Relaxed structures: Mg2Cu3Ag

One point defect at a time was put into Mg2Cu3Ag: Mg vacancy; Cu-on-Ag antisite. The perfect cell has 24 atoms. Its lattice was held, and the atoms relaxed.

A neutral Mg vacancy in Mg2Cu3Ag (R-3m), 24-atom cell, relaxed in LDA (VASP):
{"group": "R3m", "cell": {"a": 9.751, "c": 12.718}, "sites": [["Ag", "3a", 0, 0, 0.124], ["Ag", "9b", 0.1691, 0.3381, 0.4589], ["Cu", "9b", 0.0841, 0.1683, 0.2882], ["Cu", "9b", 0.1658, 0.0829, 0.9599], ["Cu", "18c", 0.0012, 0.2559, 0.626], ["Mg", "3a", 0, 0, 0.7197], ["Mg", "9b", 0.0017, 0.5009, 0.5046], ["Mg", "9b", 0.1769, 0.3537, 0.0868]]}

A neutral Cu-on-Ag antisite in Mg2Cu3Ag (R-3m), 24-atom cell, relaxed in LDA (VASP):
{"group": "R-3m", "cell": {"a": 9.751, "c": 12.718}, "sites": [["Ag", "9e", 0, 0.5, 0], ["Cu", "3a", 0, 0, 0], ["Cu", "18g", 0, 0.2507, 0.5], ["Cu", "18h", 0.083, 0.166, 0.1594], ["Mg", "6c", 0, 0, 0.3794], ["Mg", "18h", 0.0026, 0.5013, 0.6209]]}
